Relaxed structures: ZnS

Hydrostatic pressure was applied to ZnS. The atoms and the lattice relaxed at each pressure.

ZnS (P63mc), relaxed in SCAN+rVV10 (VASP):
{"group": "P6_3mc", "cell": {"a": 3.786, "c": 18.582}, "sites": [["S", "2a", 0, 0, 0.1251], ["S", "2b", "1/3", "2/3", 0.2918], ["S", "2b", "1/3", "2/3", 0.9582], ["Zn", "2a", 0, 0, 0.4998], ["Zn", "2b", "1/3", "2/3", 0.1669], ["Zn", "2b", "1/3", "2/3", 0.8336]]}

ZnS (P63mc), at 1.5 GPa, relaxed in r2SCAN (our DFT code):
{"group": "P6_3mc", "cell": {"a": 3.786, "c": 18.579}, "sites": [["S", "2a", 0, 0, 0.1252], ["S", "2b", "1/3", "2/3", 0.2917], ["S", "2b", "1/3", "2/3", 0.9582], ["Zn", "2a", 0, 0, 0.0001], ["Zn", "2b", "1/3", "2/3", 0.1669], ["Zn", "2b", "1/3", "2/3", 0.8334]]}

ZnS (P63mc), at 1.5 GPa, relaxed in PBEsol (our DFT code):
{"group": "P6_3mc", "cell": {"a": 3.763, "c": 18.468}, "sites": [["S", "2a", 0, 0, 0.1252], ["S", "2b", "1/3", "2/3", 0.2917], ["S", "2b", "1/3", "2/3", 0.9582], ["Zn", "2a", 0, 0, 0.0001], ["Zn", "2b", "1/3", "2/3", 0.1669], ["Zn", "2b", "1/3", "2/3", 0.8334]]}

ZnS (P63mc), at 1.5 GPa, relaxed in AM05 (VASP):
{"group": "P6_3mc", "cell": {"a": 3.774, "c": 18.517}, "sites": [["S", "2a", 0, 0, 0.1252], ["S", "2b", "1/3", "2/3", 0.2917], ["S", "2b", "1/3", "2/3", 0.9582], ["Zn", "2a", 0, 0, 0.0001], ["Zn", "2b", "1/3", "2/3", 0.1669], ["Zn", "2b", "1/3", "2/3", 0.8334]]}

ZnS (P63mc), at 1.5 GPa, relaxed in r2SCAN+D4 (our DFT code):
{"group": "P6_3mc", "cell": {"a": 3.772, "c": 18.514}, "sites": [["S", "2a", 0, 0, 0.1251], ["S", "2b", "1/3", "2/3", 0.2917], ["S", "2b", "1/3", "2/3", 0.9582], ["Zn", "2a", 0, 0, 0.0001], ["Zn", "2b", "1/3", "2/3", 0.1669], ["Zn", "2b", "1/3", "2/3", 0.8334]]}

ZnS (P63mc), at 1.5 GPa, relaxed in SCAN+rVV10 (VASP):
{"group": "P6_3mc", "cell": {"a": 3.765, "c": 18.496}, "sites": [["S", "2a", 0, 0, 0.1253], ["S", "2b", "1/3", "2/3", 0.2915], ["S", "2b", "1/3", "2/3", 0.958], ["Zn", "2a", 0, 0, 0.0007], ["Zn", "2b", "1/3", "2/3", 0.1669], ["Zn", "2b", "1/3", "2/3", 0.8329]]}

ZnS (P63mc), at 1.5 GPa, relaxed in HSE06 (our DFT code):
{"group": "P6_3mc", "cell": {"a": 3.811, "c": 18.689}, "sites": [["S", "2a", 0, 0, 0.1252], ["S", "2b", "1/3", "2/3", 0.2917], ["S", "2b", "1/3", "2/3", 0.9583], ["Zn", "2a", 0, 0, 0.0001], ["Zn", "2b", "1/3", "2/3", 0.1668], ["Zn", "2b", "1/3", "2/3", 0.8333]]}

ZnS (P63mc), at 1.5 GPa, relaxed in r2SCANh (VASP):
{"group": "P6_3mc", "cell": {"a": 3.785, "c": 18.577}, "sites": [["S", "2a", 0, 0, 0.1253], ["S", "2b", "1/3", "2/3", 0.2918], ["S", "2b", "1/3", "2/3", 0.9582], ["Zn", "2a", 0, 0, 0.0001], ["Zn", "2b", "1/3", "2/3", 0.167], ["Zn", "2b", "1/3", "2/3", 0.8331]]}

ZnS (P63mc), at 1.5 GPa, relaxed in LDA (CP2K):
{"group": "P6_3mc", "cell": {"a": 3.73, "c": 18.322}, "sites": [["S", "2a", 0, 0, 0.1251], ["S", "2b", "1/3", "2/3", 0.2917], ["S", "2b", "1/3", "2/3", 0.9581], ["Zn", "2a", 0, 0, 0.0001], ["Zn", "2b", "1/3", "2/3", 0.167], ["Zn", "2b", "1/3", "2/3", 0.8334]]}

ZnS (P63mc), at 3 GPa, relaxed in AM05 (VASP):
{"group": "P6_3mc", "cell": {"a": 3.751, "c": 18.412}, "sites": [["S", "2a", 0, 0, 0.1252], ["S", "2b", "1/3", "2/3", 0.2917], ["S", "2b", "1/3", "2/3", 0.9582], ["Zn", "2a", 0, 0, 0.0001], ["Zn", "2b", "1/3", "2/3", 0.1669], ["Zn", "2b", "1/3", "2/3", 0.8334]]}

ZnS (P63mc), at 3 GPa, relaxed in SCAN+rVV10 (VASP):
{"group": "P6_3mc", "cell": {"a": 3.745, "c": 18.367}, "sites": [["S", "2a", 0, 0, 0.1252], ["S", "2b", "1/3", "2/3", 0.2918], ["S", "2b", "1/3", "2/3", 0.9581], ["Zn", "2a", 0, 0, 0], ["Zn", "2b", "1/3", "2/3", 0.1671], ["Zn", "2b", "1/3", "2/3", 0.8333]]}

ZnS (P63mc), at 3 GPa, relaxed in HSE06 (our DFT code):
{"group": "P6_3mc", "cell": {"a": 3.788, "c": 18.581}, "sites": [["S", "2a", 0, 0, 0.1252], ["S", "2b", "1/3", "2/3", 0.2917], ["S", "2b", "1/3", "2/3", 0.9582], ["Zn", "2a", 0, 0, 0.0001], ["Zn", "2b", "1/3", "2/3", 0.1668], ["Zn", "2b", "1/3", "2/3", 0.8333]]}

ZnS (P63mc), at 3 GPa, relaxed in r2SCANh (VASP):
{"group": "P6_3mc", "cell": {"a": 3.764, "c": 18.464}, "sites": [["S", "2a", 0, 0, 0.1253], ["S", "2b", "1/3", "2/3", 0.2918], ["S", "2b", "1/3", "2/3", 0.9582], ["Zn", "2a", 0, 0, 0.0001], ["Zn", "2b", "1/3", "2/3", 0.1669], ["Zn", "2b", "1/3", "2/3", 0.8331]]}

ZnS (P63mc), at 3 GPa, relaxed in LDA (CP2K):
{"group": "P6_3mc", "cell": {"a": 3.711, "c": 18.231}, "sites": [["S", "2a", 0, 0, 0.1251], ["S", "2b", "1/3", "2/3", 0.2917], ["S", "2b", "1/3", "2/3", 0.9581], ["Zn", "2a", 0, 0, 0.0001], ["Zn", "2b", "1/3", "2/3", 0.167], ["Zn", "2b", "1/3", "2/3", 0.8334]]}

ZnS (P63mc), at 4.5 GPa, relaxed in r2SCAN (our DFT code):
{"group": "P6_3mc", "cell": {"a": 3.744, "c": 18.382}, "sites": [["S", "2a", 0, 0, 0.1251], ["S", "2b", "1/3", "2/3", 0.2917], ["S", "2b", "1/3", "2/3", 0.9581], ["Zn", "2a", 0, 0, 0.0001], ["Zn", "2b", "1/3", "2/3", 0.167], ["Zn", "2b", "1/3", "2/3", 0.8334]]}

ZnS (P63mc), at 4.5 GPa, relaxed in PBEsol (our DFT code):
{"group": "P6_3mc", "cell": {"a": 3.721, "c": 18.273}, "sites": [["S", "2a", 0, 0, 0.1251], ["S", "2b", "1/3", "2/3", 0.2917], ["S", "2b", "1/3", "2/3", 0.9581], ["Zn", "2a", 0, 0, 0.0001], ["Zn", "2b", "1/3", "2/3", 0.167], ["Zn", "2b", "1/3", "2/3", 0.8334]]}

ZnS (P63mc), at 4.5 GPa, relaxed in AM05 (VASP):
{"group": "P6_3mc", "cell": {"a": 3.731, "c": 18.315}, "sites": [["S", "2a", 0, 0, 0.1252], ["S", "2b", "1/3", "2/3", 0.2917], ["S", "2b", "1/3", "2/3", 0.9582], ["Zn", "2a", 0, 0, 0.0001], ["Zn", "2b", "1/3", "2/3", 0.167], ["Zn", "2b", "1/3", "2/3", 0.8333]]}

ZnS (P63mc), at 4.5 GPa, relaxed in r2SCAN+D4 (our DFT code):
{"group": "P6_3mc", "cell": {"a": 3.731, "c": 18.322}, "sites": [["S", "2a", 0, 0, 0.1251], ["S", "2b", "1/3", "2/3", 0.2917], ["S", "2b", "1/3", "2/3", 0.9581], ["Zn", "2a", 0, 0, 0.0001], ["Zn", "2b", "1/3", "2/3", 0.167], ["Zn", "2b", "1/3", "2/3", 0.8334]]}

ZnS (P63mc), at 4.5 GPa, relaxed in HSE06 (our DFT code):
{"group": "P6_3mc", "cell": {"a": 3.767, "c": 18.48}, "sites": [["S", "2a", 0, 0, 0.1252], ["S", "2b", "1/3", "2/3", 0.2917], ["S", "2b", "1/3", "2/3", 0.9582], ["Zn", "2a", 0, 0, 0.0001], ["Zn", "2b", "1/3", "2/3", 0.1668], ["Zn", "2b", "1/3", "2/3", "5/6"]]}

ZnS (P63mc), at 4.5 GPa, relaxed in r2SCANh (VASP):
{"group": "P6_3mc", "cell": {"a": 3.745, "c": 18.363}, "sites": [["S", "2a", 0, 0, 0.1253], ["S", "2b", "1/3", "2/3", 0.2918], ["S", "2b", "1/3", "2/3", 0.9583], ["Zn", "2a", 0, 0, 0], ["Zn", "2b", "1/3", "2/3", 0.1668], ["Zn", "2b", "1/3", "2/3", 0.8331]]}

ZnS (P63mc), at 4.5 GPa, relaxed in LDA (CP2K):
{"group": "P6_3mc", "cell": {"a": 3.692, "c": 18.146}, "sites": [["S", "2a", 0, 0, 0.1251], ["S", "2b", "1/3", "2/3", 0.2917], ["S", "2b", "1/3", "2/3", 0.9581], ["Zn", "2a", 0, 0, 0.0001], ["Zn", "2b", "1/3", "2/3", 0.1671], ["Zn", "2b", "1/3", "2/3", 0.8334]]}
